Relaxed structures: PtV2Te6

In a sheet of PtV2Te6, one Te atom in 18 (next to 1 Pt and 2 V) was replaced by Cl, As or Sb. All runs used one cell of 27 atoms, in which the atoms and the in-plane lattice relaxed.

A sheet of PtV2Te6, spin-polarized, relaxed in r2SCAN:
27
Lattice="11.102 0 0 -5.551 9.9311 0 0 0 16.7576" pbc="T T F"
Te -1.85 5.482 6.537
Te 1.85 5.482 6.537
Te 5.551 5.482 6.537
Te 0 2.23 6.886
Te 3.701 2.23 6.886
Te 7.401 2.23 6.886
Te -3.701 8.716 6.873
Te 0 8.716 6.873
Te 3.701 8.716 6.873
V 0 6.351 8.331
V 3.701 6.351 8.331
V 7.401 6.351 8.331
Pt 0 0 8.379
Pt 3.701 0 8.379
Pt 7.401 0 8.379
V -1.85 3.58 8.427
V 1.85 3.58 8.427
V 5.551 3.58 8.427
Te 1.85 1.215 9.884
Te 5.551 1.215 9.884
Te 9.252 1.215 9.884
Te -1.85 7.701 9.872
Te 1.85 7.701 9.872
Te 5.551 7.701 9.872
Te 0 4.449 10.221
Te 3.701 4.449 10.221
Te 7.401 4.449 10.221

A sheet of PtV2Te6, spin-polarized, relaxed in PBEsol:
27
Lattice="10.4887 0 0 -5.2444 9.7358 0 0 0 16.7576" pbc="T T F"
Te -1.748 5.378 6.441
Te 1.748 5.378 6.441
Te 5.244 5.378 6.441
Te 0 2.238 6.927
Te 3.496 2.238 6.927
Te 6.992 2.238 6.927
Te -3.496 8.396 6.872
Te 0 8.396 6.872
Te 3.496 8.396 6.872
V 0 6.073 8.307
V 3.496 6.073 8.307
V 6.992 6.073 8.307
Pt 0 0 8.379
Pt 3.496 0 8.379
Pt 6.992 0 8.379
V -1.748 3.663 8.451
V 1.748 3.663 8.451
V 5.244 3.663 8.451
Te -1.748 7.498 9.831
Te 1.748 7.498 9.831
Te 5.244 7.498 9.831
Te 1.748 1.339 9.886
Te 5.244 1.339 9.886
Te 8.741 1.339 9.886
Te 0 4.358 10.317
Te 3.496 4.358 10.317
Te 6.992 4.358 10.317

Cl substituting for Te (next to 1 Pt and 2 V) in a sheet of PtV2Te6, 1 in 18, spin-polarized, relaxed in r2SCAN:
27
Lattice="11.2398 0 0 -5.6199 9.8185 0 0 0 16.7576" pbc="T T F"
Te -1.883 5.433 6.526
Te 1.883 5.433 6.526
Te 5.62 5.416 6.467
Te 3.748 2.204 6.851
Te 7.492 2.204 6.851
Te 0 8.596 6.867
Te -3.793 8.676 6.919
Te 3.793 8.676 6.919
Cl 0 2.382 7.196
V 5.62 3.522 8.342
V 0 6.24 8.324
V 3.772 6.264 8.288
V 7.468 6.264 8.288
V -1.909 3.521 8.416
V 1.909 3.521 8.416
Pt -1.86 9.803 8.379
Pt 1.86 9.803 8.379
Pt 0 0.034 8.462
Te 5.62 7.627 9.798
Te 1.921 1.178 9.939
Te 5.62 1.194 9.858
Te 9.319 1.178 9.939
Te -1.855 7.563 9.858
Te 1.855 7.563 9.858
Te 0 4.37 10.205
Te 3.775 4.397 10.179
Te 7.465 4.397 10.179

Cl substituting for Te (next to 1 Pt and 2 V) in a sheet of PtV2Te6, 1 in 18, spin-polarized, relaxed in PBEsol:
27
Lattice="10.7105 0 0 -5.3553 9.6077 0 0 0 16.7576" pbc="T T F"
Te 5.355 5.311 6.389
Te -1.805 5.317 6.459
Te 1.805 5.317 6.459
Te 3.607 2.204 6.872
Te 7.103 2.204 6.872
Te 0 8.293 6.854
Te -3.609 8.364 6.926
Te 3.609 8.364 6.926
Cl 0 2.372 7.245
V 0 6 8.299
V 3.618 5.995 8.27
V 7.093 5.995 8.27
Pt 0 0.061 8.449
V -1.919 3.523 8.416
V 1.919 3.523 8.416
V 5.355 3.63 8.422
Pt -1.754 9.593 8.372
Pt 1.754 9.593 8.372
Te 5.355 7.419 9.743
Te -1.789 7.348 9.814
Te 1.789 7.348 9.814
Te 5.355 1.308 9.878
Te 1.857 1.259 9.95
Te 8.853 1.259 9.95
Te 0 4.246 10.209
Te 3.59 4.331 10.292
Te 7.121 4.331 10.292

Cl substituting for Te (next to 1 Pt and 2 V) in a sheet of PtV2Te6, 1 in 18, spin-polarized, relaxed in HSE06:
27
Lattice="11.2135 0 0 -5.6067 9.7234 0 0 0 16.7576" pbc="T T F"
Te -1.877 5.384 6.49
Te 1.877 5.384 6.49
Te 5.607 5.397 6.52
Te 3.761 2.188 6.843
Te 7.453 2.188 6.843
Te 0 8.597 6.834
Te -3.774 8.582 6.937
Te 3.774 8.582 6.937
Cl 0 2.304 7.133
V 0 6.25 8.277
V 3.681 6.181 8.292
V 7.533 6.181 8.292
Pt 0 0.035 8.45
V -1.831 3.454 8.388
V 1.831 3.454 8.388
V 5.607 3.463 8.393
Pt -1.855 9.716 8.393
Pt 1.855 9.716 8.393
Te 5.607 7.532 9.772
Te 5.607 1.146 9.904
Te 1.913 1.158 9.944
Te 9.301 1.158 9.944
Te -1.813 7.514 9.901
Te 1.813 7.514 9.901
Te 0 4.328 10.202
Te 3.719 4.359 10.183
Te 7.494 4.359 10.183

As substituting for Te (next to 1 Pt and 2 V) in a sheet of PtV2Te6, 1 in 18, spin-polarized, relaxed in r2SCAN:
27
Lattice="11.0851 0 0 -5.5426 10.0331 0 0 0 16.7576" pbc="T T F"
Te -1.82 5.491 6.537
Te 1.82 5.491 6.537
Te 5.543 5.521 6.517
Te -3.669 8.772 6.844
Te 0 8.809 6.826
Te 3.669 8.772 6.844
Te 3.623 2.279 6.893
Te 7.462 2.279 6.893
As 0 2.233 7.469
Pt 3.705 0.007 8.333
Pt 7.38 0.007 8.333
V 3.711 6.411 8.316
V 7.374 6.411 8.316
V 0 6.453 8.315
Pt 5.543 9.947 8.324
V 5.543 3.607 8.406
V -1.773 3.665 8.454
V 1.773 3.665 8.454
Te 1.838 1.215 9.784
Te 5.543 1.243 9.844
Te 9.247 1.215 9.784
Te -1.86 7.807 9.835
Te 1.86 7.807 9.835
Te 5.543 7.73 9.854
Te 3.693 4.494 10.206
Te 7.392 4.494 10.206
Te 0 4.605 10.271

As substituting for Te (next to 1 Pt and 2 V) in a sheet of PtV2Te6, 1 in 18, spin-polarized, relaxed in PBEsol:
27
Lattice="10.3816 0 0 -5.1908 9.8212 0 0 0 16.7576" pbc="T T F"
Te -1.718 5.386 6.39
Te 1.718 5.386 6.39
Te 5.191 5.425 6.438
Te 0 8.44 6.845
Te 3.392 2.268 6.907
Te 6.989 2.268 6.907
Te -3.441 8.433 6.856
Te 3.441 8.433 6.856
As 0 2.24 7.507
Pt 3.457 0.011 8.343
Pt 6.924 0.011 8.343
V 0 6.079 8.286
V 3.409 6.119 8.291
V 6.973 6.119 8.291
V 5.191 3.652 8.396
Pt 5.191 9.755 8.352
V -1.654 3.756 8.457
V 1.654 3.756 8.457
Te 1.732 1.38 9.838
Te 8.65 1.38 9.838
Te 5.191 7.519 9.804
Te -1.708 7.589 9.795
Te 1.708 7.589 9.795
Te 5.191 1.371 9.854
Te 3.455 4.403 10.295
Te 6.926 4.403 10.295
Te 0 4.503 10.399

As substituting for Te (next to 1 Pt and 2 V) in a sheet of PtV2Te6, 1 in 18, spin-polarized, relaxed in HSE06:
27
Lattice="11.1085 0 0 -5.5542 9.9721 0 0 0 16.7576" pbc="T T F"
Te -1.805 5.442 6.525
Te 1.805 5.442 6.525
Te 5.554 5.474 6.517
Te 0 8.744 6.841
Te 3.632 2.281 6.909
Te 7.476 2.281 6.909
Te -3.657 8.717 6.853
Te 3.657 8.717 6.853
As 0 2.221 7.523
Pt 3.723 0.007 8.329
Pt 7.385 0.007 8.329
V 0 6.381 8.308
V 3.682 6.38 8.3
V 7.426 6.38 8.3
Pt 5.554 9.859 8.298
V 5.554 3.641 8.419
V -1.801 3.652 8.483
V 1.801 3.652 8.483
Te 1.833 1.185 9.754
Te 9.275 1.185 9.754
Te 5.554 1.268 9.813
Te 5.554 7.667 9.81
Te -1.865 7.761 9.836
Te 1.865 7.761 9.836
Te 3.704 4.462 10.225
Te 7.405 4.462 10.225
Te 0 4.611 10.271

Sb substituting for Te (next to 1 Pt and 2 V) in a sheet of PtV2Te6, 1 in 18, spin-polarized, relaxed in r2SCAN:
27
Lattice="11.1081 0 0 -5.554 9.8893 0 0 0 16.7576" pbc="T T F"
Te 5.554 5.475 6.516
Te -1.841 5.476 6.589
Te 1.841 5.476 6.589
Sb 0 2.162 6.82
Te -3.689 8.686 6.822
Te 3.689 8.686 6.822
Te 3.552 2.23 6.869
Te 7.556 2.23 6.869
Te 0 8.685 6.86
Pt 5.554 9.839 8.331
Pt 3.698 0 8.365
Pt 7.41 0 8.365
V 5.554 3.549 8.377
V 0 6.364 8.378
V 3.794 6.369 8.372
V 7.314 6.369 8.372
V -1.738 3.603 8.461
V 1.738 3.603 8.461
Te 1.82 1.182 9.841
Te 9.288 1.182 9.841
Te 5.554 1.211 9.858
Te -1.86 7.683 9.896
Te 1.86 7.683 9.896
Te 5.554 7.611 9.987
Te 3.699 4.369 10.186
Te 7.409 4.369 10.186
Te 0 4.468 10.3

Sb substituting for Te (next to 1 Pt and 2 V) in a sheet of PtV2Te6, 1 in 18, spin-polarized, relaxed in PBEsol:
27
Lattice="10.4789 0 0 -5.2394 9.8316 0 0 0 16.7576" pbc="T T F"
Te -1.747 5.419 6.422
Te 1.747 5.419 6.422
Te 5.239 5.469 6.478
Te 0 8.421 6.843
Te 3.458 2.278 6.908
Te 7.021 2.278 6.908
Te -3.446 8.44 6.895
Te 3.446 8.44 6.895
Sb 0 2.248 7.155
Pt 3.532 0.013 8.348
Pt 6.947 0.013 8.348
V 0 6.086 8.289
V 3.464 6.134 8.332
V 7.014 6.134 8.332
V 5.239 3.652 8.429
Pt 5.239 9.726 8.354
V -1.747 3.794 8.482
V 1.747 3.794 8.482
Te 1.741 1.366 9.766
Te 8.738 1.366 9.766
Te -1.714 7.6 9.793
Te 1.714 7.6 9.793
Te 5.239 1.372 9.894
Te 5.239 7.488 9.862
Te 3.502 4.405 10.333
Te 6.977 4.405 10.333
Te 0 4.45 10.367
